Relaxed structures: Cu2TlTe2

Hydrostatic pressure was applied to Cu2TlTe2. The atoms and the lattice relaxed at each pressure.

Cu2TlTe2 (I4/mmm), at 1 GPa, relaxed in PBE (GPAW):
{"group": "I4/mmm", "cell": {"a": 3.992, "c": 15.473}, "sites": [["Cu", "4d", 0, 0.5, 0.25], ["Te", "4e", 0, 0, 0.3608], ["Tl", "2a", 0, 0, 0]]}

Cu2TlTe2 (I4/mmm), at 2 GPa, relaxed in PBE (GPAW):
{"group": "I4/mmm", "cell": {"a": 3.96, "c": 15.33}, "sites": [["Cu", "4d", 0, 0.5, 0.25], ["Te", "4e", 0, 0, 0.3623], ["Tl", "2a", 0, 0, 0]]}

Cu2TlTe2 (I4/mmm), at 3 GPa, relaxed in PBE (GPAW):
{"group": "I4/mmm", "cell": {"a": 3.931, "c": 15.206}, "sites": [["Cu", "4d", 0, 0.5, 0.25], ["Te", "4e", 0, 0, 0.3637], ["Tl", "2a", 0, 0, 0]]}

Cu2TlTe2 (I4/mmm), at 3 GPa, relaxed in SCAN (VASP):
{"group": "I4/mmm", "cell": {"a": 3.874, "c": 15.129}, "sites": [["Cu", "4d", 0, 0.5, 0.25], ["Te", "4e", 0, 0, 0.3617], ["Tl", "2a", 0, 0, 0]]}
